Relaxed structures: BaAgSb

In BaAgSb, every Sb atom was replaced by P or Bi. Each began in the structure of BaAgSb, and the atoms and the lattice relaxed within its symmetry.

BaAgSb (P-6m2), relaxed in r2SCAN (VASP):
{"group": "P-6m2", "cell": {"a": 4.815, "c": 4.79}, "sites": [["Ag", "1b", 0, 0, 0.5], ["Ba", "1e", "2/3", "1/3", 0], ["Sb", "1d", "1/3", "2/3", 0.5]]}

BaAgSb (P-6m2), relaxed in PBEsol (VASP):
{"group": "P-6m2", "cell": {"a": 4.747, "c": 4.709}, "sites": [["Ag", "1b", 0, 0, 0.5], ["Ba", "1e", "2/3", "1/3", 0], ["Sb", "1d", "1/3", "2/3", 0.5]]}

BaAgSb (P-6m2), relaxed in LDA (GPAW):
{"group": "P-6m2", "cell": {"a": 4.691, "c": 4.671}, "sites": [["Ag", "1b", 0, 0, 0.5], ["Ba", "1e", "2/3", "1/3", 0], ["Sb", "1d", "1/3", "2/3", 0.5]]}

BaAgSb (P-6m2), relaxed in MS-PBEl (VASP):
{"group": "P-6m2", "cell": {"a": 4.798, "c": 4.841}, "sites": [["Ag", "1b", 0, 0, 0.5], ["Ba", "1e", "2/3", "1/3", 0], ["Sb", "1d", "1/3", "2/3", 0.5]]}

BaAgSb (P-6m2), relaxed in SCAN (VASP):
{"group": "P-6m2", "cell": {"a": 4.771, "c": 4.796}, "sites": [["Ag", "1b", 0, 0, 0.5], ["Ba", "1e", "2/3", "1/3", 0], ["Sb", "1d", "1/3", "2/3", 0.5]]}

BaAgP (P-6m2), relaxed in r2SCAN (VASP):
{"group": "P-6m2", "cell": {"a": 4.46, "c": 4.558}, "sites": [["Ag", "1b", 0, 0, 0.5], ["Ba", "1e", "2/3", "1/3", 0], ["P", "1d", "1/3", "2/3", 0.5]]}

BaAgP (P-6m2), relaxed in PBEsol (VASP):
{"group": "P-6m2", "cell": {"a": 4.393, "c": 4.498}, "sites": [["Ag", "1b", 0, 0, 0.5], ["Ba", "1e", "2/3", "1/3", 0], ["P", "1d", "1/3", "2/3", 0.5]]}

BaAgP (P-6m2), relaxed in LDA (GPAW):
{"group": "P-6m2", "cell": {"a": 4.353, "c": 4.48}, "sites": [["Ag", "1b", 0, 0, 0.5], ["Ba", "1e", "2/3", "1/3", 0], ["P", "1d", "1/3", "2/3", 0.5]]}

BaAgP (P-6m2), relaxed in MS-PBEl (VASP):
{"group": "P-6m2", "cell": {"a": 4.47, "c": 4.588}, "sites": [["Ag", "1b", 0, 0, 0.5], ["Ba", "1e", "2/3", "1/3", 0], ["P", "1d", "1/3", "2/3", 0.5]]}

BaAgP (P-6m2), relaxed in SCAN (VASP):
{"group": "P-6m2", "cell": {"a": 4.444, "c": 4.554}, "sites": [["Ag", "1b", 0, 0, 0.5], ["Ba", "1e", "2/3", "1/3", 0], ["P", "1d", "1/3", "2/3", 0.5]]}

BaAgBi (P-6m2), relaxed in LDA (GPAW):
{"group": "P-6m2", "cell": {"a": 4.806, "c": 4.702}, "sites": [["Ag", "1b", 0, 0, 0.5], ["Ba", "1e", "2/3", "1/3", 0], ["Bi", "1d", "1/3", "2/3", 0.5]]}

BaAgBi (P-6m2), relaxed in MS-PBEl (VASP):
{"group": "P-6m2", "cell": {"a": 4.921, "c": 4.882}, "sites": [["Ag", "1b", 0, 0, 0.5], ["Ba", "1e", "2/3", "1/3", 0], ["Bi", "1d", "1/3", "2/3", 0.5]]}

BaAgBi (P-6m2), relaxed in SCAN (VASP):
{"group": "P-6m2", "cell": {"a": 4.898, "c": 4.82}, "sites": [["Ag", "1b", 0, 0, 0.5], ["Ba", "1e", "2/3", "1/3", 0], ["Bi", "1d", "1/3", "2/3", 0.5]]}

BaAgBi (P-6m2), held on the lattice of BaAgSb, relaxed in r2SCAN (VASP):
{"group": "P-6m2", "cell": {"a": 4.815, "c": 4.79}, "sites": [["Ag", "1b", 0, 0, 0.5], ["Ba", "1e", "2/3", "1/3", 0], ["Bi", "1d", "1/3", "2/3", 0.5]]}

BaAgBi (P-6m2), held on the lattice of BaAgSb, relaxed in PBEsol (VASP):
{"group": "P-6m2", "cell": {"a": 4.747, "c": 4.709}, "sites": [["Ag", "1b", 0, 0, 0.5], ["Ba", "1e", "2/3", "1/3", 0], ["Bi", "1d", "1/3", "2/3", 0.5]]}

BaAgBi (P-6m2), held on the lattice of BaAgSb, relaxed in LDA (GPAW):
{"group": "P-6m2", "cell": {"a": 4.691, "c": 4.671}, "sites": [["Ag", "1b", 0, 0, 0.5], ["Ba", "1e", "2/3", "1/3", 0], ["Bi", "1d", "1/3", "2/3", 0.5]]}

BaAgBi (P-6m2), held on the lattice of BaAgSb, relaxed in MS-PBEl (VASP):
{"group": "P-6m2", "cell": {"a": 4.798, "c": 4.841}, "sites": [["Ag", "1b", 0, 0, 0.5], ["Ba", "1e", "2/3", "1/3", 0], ["Bi", "1d", "1/3", "2/3", 0.5]]}

BaAgBi (P-6m2), held on the lattice of BaAgSb, relaxed in SCAN (VASP):
{"group": "P-6m2", "cell": {"a": 4.771, "c": 4.796}, "sites": [["Ag", "1b", 0, 0, 0.5], ["Ba", "1e", "2/3", "1/3", 0], ["Bi", "1d", "1/3", "2/3", 0.5]]}
